Relaxed structures: Al2PAs

One point defect at a time was put into Al2PAs: As vacancy (site 2 of 2); As-on-Al antisite (next to 1 As and 3 P). The perfect cell has 32 atoms. Its lattice was held, and the atoms relaxed.

A neutral As vacancy (site 2 of 2) in Al2PAs (P3m1), 32-atom cell, spin-polarized, relaxed in PBE (GPAW):
{"group": "P3m1", "cell": {"a": 7.935, "c": 13.035}, "sites": [["Al", "1a", 0, 0, 0.2587], ["Al", "1a", 0, 0, 0.757], ["Al", "1b", "1/3", "2/3", 0.0003], ["Al", "1b", "1/3", "2/3", 0.4983], ["Al", "3d", 0.0022, 0.5011, 0.7438], ["Al", "3d", 0.3112, 0.1556, 0.9927], ["Al", "3d", 0.3319, 0.1659, 0.5028], ["Al", "3d", 0.5011, 0.0023, 0.2554], ["As", "1b", "1/3", "2/3", 0.1915], ["As", "3d", 0.3301, 0.165, 0.1859], ["As", "3d", 0.5001, 0.0002, 0.9339], ["P", "1a", 0, 0, 0.4427], ["P", "1b", "1/3", "2/3", 0.6824], ["P", "3d", 0.33, 0.165, 0.6892], ["P", "3d", 0.501, 0.002, 0.4415]]}

A neutral As-on-Al antisite (next to 1 As and 3 P) in Al2PAs (P3m1), 32-atom cell, relaxed in PBE (GPAW):
{"group": "P3m1", "cell": {"a": 7.935, "c": 13.035}, "sites": [["Al", "1a", 0, 0, 0.2586], ["Al", "1b", "1/3", "2/3", 0.0002], ["Al", "1b", "1/3", "2/3", 0.5002], ["Al", "3d", 0.0005, 0.5003, 0.7428], ["Al", "3d", 0.0008, 0.5004, 0.2577], ["Al", "3d", 0.3357, 0.1679, 0.4986], ["Al", "3d", 0.3366, 0.1683, 0.0014], ["As", "1a", 0, 0, 0.7407], ["As", "1a", 0, 0, 0.9414], ["As", "1b", "1/3", "2/3", 0.1899], ["As", "3d", 0.0002, 0.5001, 0.9332], ["As", "3d", 0.3336, 0.1668, 0.1916], ["P", "1a", 0, 0, 0.4428], ["P", "1b", "1/3", "2/3", 0.6842], ["P", "3d", 0.0013, 0.5006, 0.4408], ["P", "3d", 0.3494, 0.1747, 0.6812]]}
